Relaxed structures: Mo3Si4

In Mo3Si4, a fraction x of the Mo atoms was replaced by Ta. Every composition used one cell of 14 atoms with 6 of these sites, and the atoms and the lattice relaxed.

Mo3Si4 (I4/mmm), relaxed in r2SCAN (VASP):
{"group": "I4/mmm", "cell": {"a": 3.187, "c": 18.893}, "sites": [["Mo", "2a", 0, 0, 0], ["Mo", "4e", 0, 0, 0.294], ["Si", "4e", 0, 0, 0.141], ["Si", "4e", 0, 0, 0.4311]]}

Mo3Si4 (I4/mmm), relaxed in PBEsol (VASP):
{"group": "I4/mmm", "cell": {"a": 3.174, "c": 18.882}, "sites": [["Mo", "2a", 0, 0, 0], ["Mo", "4e", 0, 0, 0.2938], ["Si", "4e", 0, 0, 0.1414], ["Si", "4e", 0, 0, 0.431]]}

TaMo2Si4 (Amm2), relaxed in PBEsol (VASP):
{"group": "Amm2", "cell": {"a": 4.546, "b": 4.545, "c": 18.988}, "sites": [["Mo", "2a", 0, 0, 0.0004], ["Mo", "2a", 0, 0, 0.7069], ["Mo", "2b", 0.5, 0, 0.2071], ["Mo", "2b", 0.5, 0, 0.7923], ["Si", "2a", 0, 0, 0.1418], ["Si", "2a", 0, 0, 0.4306], ["Si", "2a", 0, 0, 0.5701], ["Si", "2a", 0, 0, 0.8592], ["Si", "2b", 0.5, 0, 0.0702], ["Si", "2b", 0.5, 0, 0.3596], ["Si", "2b", 0.5, 0, 0.6422], ["Si", "2b", 0.5, 0, 0.93], ["Ta", "2a", 0, 0, 0.2892], ["Ta", "2b", 0.5, 0, 0.5004]]}

Ta3Mo3Si8 (Amm2), relaxed in PBEsol (VASP):
{"group": "Amm2", "cell": {"a": 4.569, "b": 4.568, "c": 19.129}, "sites": [["Mo", "2a", 0, 0, 0.2921], ["Mo", "2b", 0.5, 0, 0.2088], ["Mo", "2b", 0.5, 0, 0.7922], ["Si", "2a", 0, 0, 0.1418], ["Si", "2a", 0, 0, 0.4281], ["Si", "2a", 0, 0, 0.5712], ["Si", "2a", 0, 0, 0.8571], ["Si", "2b", 0.5, 0, 0.0716], ["Si", "2b", 0.5, 0, 0.3565], ["Si", "2b", 0.5, 0, 0.6417], ["Si", "2b", 0.5, 0, 0.9281], ["Ta", "2a", 0, 0, 0.7114], ["Ta", "2a", 0, 0, 0.9996], ["Ta", "2b", 0.5, 0, 0.4997]]}

Ta5MoSi8 (Amm2), relaxed in PBEsol (VASP):
{"group": "Amm2", "cell": {"a": 4.627, "b": 4.626, "c": 19.272}, "sites": [["Mo", "2b", 0.5, 0, 0.2074], ["Si", "2a", 0, 0, 0.1425], ["Si", "2a", 0, 0, 0.4292], ["Si", "2a", 0, 0, 0.5712], ["Si", "2a", 0, 0, 0.8586], ["Si", "2b", 0.5, 0, 0.0718], ["Si", "2b", 0.5, 0, 0.359], ["Si", "2b", 0.5, 0, 0.6425], ["Si", "2b", 0.5, 0, 0.9292], ["Ta", "2a", 0, 0, 0.0005], ["Ta", "2a", 0, 0, 0.2892], ["Ta", "2a", 0, 0, 0.7089], ["Ta", "2b", 0.5, 0, 0.5007], ["Ta", "2b", 0.5, 0, 0.7892]]}

Ta3Si4 (I4/mmm), relaxed in PBEsol (VASP):
{"group": "I4/mmm", "cell": {"a": 3.304, "c": 19.244}, "sites": [["Si", "4e", 0, 0, 0.1414], ["Si", "4e", 0, 0, 0.4298], ["Ta", "2a", 0, 0, 0], ["Ta", "4e", 0, 0, 0.2897]]}
